Relaxed structures: LiBiTi2O6

Biaxial strain was applied to LiBiTi2O6 in the (0001) plane. Positive strain is tensile. Indices refer to the conventional cell of the ordered crystal (R3). The atoms and the rest of the lattice relaxed, so that the only stress is the imposed one.

LiBiTi2O6 (R3), unstable to distortion according to a learned potential, relaxed in PBEsol (VASP):
{"group": "R3", "cell": {"a": 5.364, "c": 13.598}, "sites": [["Bi", "3a", 0, 0, 0.7811], ["Li", "3a", 0, 0, 0.3009], ["O", "9b", 0.0847, 0.3438, 0.5757], ["O", "9b", 0.1046, 0.7625, 0.0772], ["Ti", "3a", 0, 0, 0.0116], ["Ti", "3a", 0, 0, 0.5132]]}

LiBiTi2O6 (R3), -1.5% biaxial strain in the (0001) plane, relaxed in PBEsol (VASP):
{"group": "R3", "cell": {"a": 5.284, "c": 13.729}, "sites": [["Bi", "3a", 0, 0, 0.2191], ["Li", "3a", 0, 0, 0.7], ["O", "9b", 0.0095, 0.5703, 0.2558], ["O", "9b", 0.0106, 0.4089, 0.7572], ["Ti", "3a", 0, 0, 0.4863], ["Ti", "3a", 0, 0, 0.9897]]}

LiBiTi2O6 (R3), +1.5% biaxial strain in the (0001) plane, relaxed in PBEsol (VASP):
{"group": "R3", "cell": {"a": 5.444, "c": 13.489}, "sites": [["Bi", "3a", 0, 0, 0.2184], ["Li", "3a", 0, 0, 0.698], ["O", "9b", 0.0079, 0.5702, 0.2564], ["O", "9b", 0.0104, 0.4272, 0.7582], ["Ti", "3a", 0, 0, 0.4872], ["Ti", "3a", 0, 0, 0.9869]]}

LiBiTi2O6 (R3), +3% biaxial strain in the (0001) plane, relaxed in PBEsol (VASP):
{"group": "R3", "cell": {"a": 5.525, "c": 13.399}, "sites": [["Bi", "3a", 0, 0, 0.2175], ["Li", "3a", 0, 0, 0.6968], ["O", "9b", 0.0068, 0.5681, 0.2567], ["O", "9b", 0.0102, 0.4361, 0.759], ["Ti", "3a", 0, 0, 0.4876], ["Ti", "3a", 0, 0, 0.9853]]}

LiBiTi2O6 (R3), +3% biaxial strain in the (0001) plane, other dimensions held, relaxed in PBEsol (VASP):
{"group": "R3", "cell": {"a": 5.525, "c": 13.598}, "sites": [["Bi", "3a", 0, 0, 0.2156], ["Li", "3a", 0, 0, 0.6939], ["O", "9b", 0.0064, 0.5659, 0.2574], ["O", "9b", 0.01, 0.439, 0.7599], ["Ti", "3a", 0, 0, 0.4877], ["Ti", "3a", 0, 0, 0.9852]]}
